Relaxed structures: Zr4Ru7Ge6

One point defect at a time was put into Zr4Ru7Ge6: Ru-on-Ge antisite; Zr vacancy; Ru vacancy (12-fold site). The perfect cell has 34 atoms. Its lattice was held, and the atoms relaxed.

A neutral Ru-on-Ge antisite in Zr4Ru7Ge6 (Im-3m), 34-atom cell, relaxed in r2SCAN:
{"group": "P4mm", "cell": {"a": 8.137, "c": 8.137}, "sites": [["Ge", "1a", 0, 0, 0.3263], ["Ge", "1b", 0.5, 0.5, 0.197], ["Ge", "1b", 0.5, 0.5, 0.8177], ["Ge", "4e", 0, 0.3096, 0.9937], ["Ge", "4f", 0.188, 0.5, 0.4928], ["Ru", "1a", 0, 0, 0.01], ["Ru", "1a", 0, 0, 0.7151], ["Ru", "1b", 0.5, 0.5, 0.5086], ["Ru", "2c", 0, 0.5, 0.246], ["Ru", "2c", 0, 0.5, 0.7494], ["Ru", "4e", 0, 0.2487, 0.5094], ["Ru", "4f", 0.2497, 0.5, 0.0025], ["Zr", "4d", 0.2433, 0.2433, 0.2463], ["Zr", "4d", 0.2592, 0.2592, 0.7389]]}

A neutral Ru-on-Ge antisite in Zr4Ru7Ge6 (Im-3m), 34-atom cell, relaxed in PBEsol:
{"group": "P4mm", "cell": {"a": 8.087, "c": 8.087}, "sites": [["Ge", "1a", 0, 0, 0.3243], ["Ge", "1b", 0.5, 0.5, 0.198], ["Ge", "1b", 0.5, 0.5, 0.8164], ["Ge", "4e", 0, 0.3083, 0.9935], ["Ge", "4f", 0.1889, 0.5, 0.4927], ["Ru", "1a", 0, 0, 0.0115], ["Ru", "1a", 0, 0, 0.7138], ["Ru", "1b", 0.5, 0.5, 0.508], ["Ru", "2c", 0, 0.5, 0.2458], ["Ru", "2c", 0, 0.5, 0.7494], ["Ru", "4e", 0, 0.2483, 0.5095], ["Ru", "4f", 0.2497, 0.5, 0.0026], ["Zr", "4d", 0.2432, 0.2432, 0.2465], ["Zr", "4d", 0.2589, 0.2589, 0.7397]]}

A neutral Zr vacancy in Zr4Ru7Ge6 (Im-3m), 34-atom cell, relaxed in r2SCAN:
{"group": "R-3m", "cell": {"a": 11.508, "c": 14.094}, "sites": [["Ge", "18h", 0.099, 0.198, 0.6439], ["Ge", "18h", 0.1045, 0.2089, 0.1445], ["Ru", "6c", 0, 0, 0.2419], ["Ru", "18f", 0, 0.2517, 0], ["Ru", "18g", 0, 0.2471, 0.5], ["Zr", "3a", 0, 0, 0], ["Zr", "9d", 0, 0.5, 0.5], ["Zr", "9e", 0, 0.5, 0]]}

A neutral Zr vacancy in Zr4Ru7Ge6 (Im-3m), 34-atom cell, relaxed in PBEsol:
{"group": "R-3m", "cell": {"a": 11.437, "c": 14.007}, "sites": [["Ge", "18h", 0.0981, 0.1961, 0.6444], ["Ge", "18h", 0.1044, 0.2087, 0.1448], ["Ru", "6c", 0, 0, 0.2412], ["Ru", "18f", 0, 0.252, 0], ["Ru", "18g", 0, 0.2463, 0.5], ["Zr", "3a", 0, 0, 0], ["Zr", "9d", 0, 0.5, 0.5], ["Zr", "9e", 0, 0.5, 0]]}

A neutral Ru vacancy (12-fold site) in Zr4Ru7Ge6 (Im-3m), 34-atom cell, relaxed in r2SCAN:
{"group": "P-4m2", "cell": {"a": 8.137, "c": 8.137}, "sites": [["Ge", "2g", 0, 0.5, 0.5597], ["Ge", "2g", 0, 0.5, 0.9388], ["Ge", "4j", 0, 0.1801, 0.2545], ["Ge", "4k", 0.3086, 0.5, 0.2507], ["Ru", "1a", 0, 0, 0], ["Ru", "1b", 0.5, 0.5, 0], ["Ru", "1c", 0.5, 0.5, 0.5], ["Ru", "2g", 0, 0.5, 0.2493], ["Ru", "4j", 0, 0.2518, 0.7506], ["Ru", "4k", 0.2514, 0.5, 0.7495], ["Zr", "4h", 0.2486, 0.2486, 0], ["Zr", "4i", 0.249, 0.249, 0.5]]}

A neutral Ru vacancy (12-fold site) in Zr4Ru7Ge6 (Im-3m), 34-atom cell, relaxed in PBEsol:
{"group": "P-4m2", "cell": {"a": 8.087, "c": 8.087}, "sites": [["Ge", "2g", 0, 0.5, 0.5592], ["Ge", "2g", 0, 0.5, 0.9409], ["Ge", "4j", 0, 0.181, 0.256], ["Ge", "4k", 0.3076, 0.5, 0.251], ["Ru", "1a", 0, 0, 0], ["Ru", "1b", 0.5, 0.5, 0], ["Ru", "1c", 0.5, 0.5, 0.5], ["Ru", "2g", 0, 0.5, 0.2501], ["Ru", "4j", 0, 0.2521, 0.7518], ["Ru", "4k", 0.2513, 0.5, 0.7498], ["Zr", "4h", 0.2486, 0.2486, 0], ["Zr", "4i", 0.249, 0.249, 0.5]]}
